Monoclinic YSeS from first principles

This crystal was modelled from YS2 (C2/m) by replacing 50% of the S by Se in an ordered pattern.

Method
HSE06: hybrid DFT (our DFT code), gave the structure
r2SCAN: meta-GGA DFT (our DFT code), relaxed for itself
MACE-MPA-0: machine-learned potential, relaxed for itself
r2SCAN+rVV10: meta-GGA DFT (VASP), at the HSE06 geometry

Computing times, on virtual CPUs of a shared AMD EPYC server
Method | k-points | One run
HSE06 (our DFT code) | 7×7×4 | 2.2 min on 4 CPUs
HSE06 (VASP) | 4×4×3 | not given
r2SCAN (our DFT code) | 7×7×4 | 62 s on 1 CPU
r2SCAN+rVV10 (VASP) | 7×7×4 | not given
SCAN+rVV10 (VASP) | 7×7×4 | not given
B1WC (VASP) | 4×4×2 | not given
MACE-MPA-0 | n/a | under 1 s on 1 CPU
One run is the wall time to compute the 6-atom cell from scratch, at fixed geometry with those k-points, plus any analysis of its bands, orbitals and charges, which differs between methods. Semilocal runs correct the energies, forces and stresses of HSE06 (VASP) for a coarse k-mesh, and a single run's time leaves them out.

The formation energy's elemental references include the S8 molecule.

Structure
data_YSeS
_symmetry_space_group_name_H-M 'Cm'
_symmetry_Int_Tables_number 8
_cell_length_a 9.096
_cell_length_b 4.377
_cell_length_c 7.464
_cell_angle_alpha 90
_cell_angle_beta 95.44
_cell_angle_gamma 90
loop_
_atom_site_label
_atom_site_fract_x
_atom_site_fract_y
_atom_site_fract_z
S1 0.8637 0 0.1524
Se1 0.1355 0 0.8435
Se2 0.6081 0 0.4546
S2 0.3852 0 0.5482
Y1 0.8246 0 0.7806
Y2 0.1828 0 0.2208

Properties
Property | Method and value
Band gap (eV) | HSE06 gives 2.60, r2SCAN gives 2.01, r2SCAN+rVV10 gives 2.02
Formation energy (eV/atom) | HSE06 gives −1.855, r2SCAN gives −1.909, MACE-MPA-0 gives −1.610
Volume per atom (Å³) | HSE06 gives 24.65, r2SCAN gives 24.80, MACE-MPA-0 gives 25.28
Bulk modulus (GPa) | MACE-MPA-0 gives 60
Harmonic-mean electron mass (m_e) | r2SCAN gives 0.417
Harmonic-mean hole mass (m_e) | r2SCAN gives 0.87
Shear modulus (GPa) | MACE-MPA-0 gives 20

In HSE06 the gap is indirect.

Stability
At 0 K, PBEsol in our DFT code finds no imaginary vibration at the zone centre.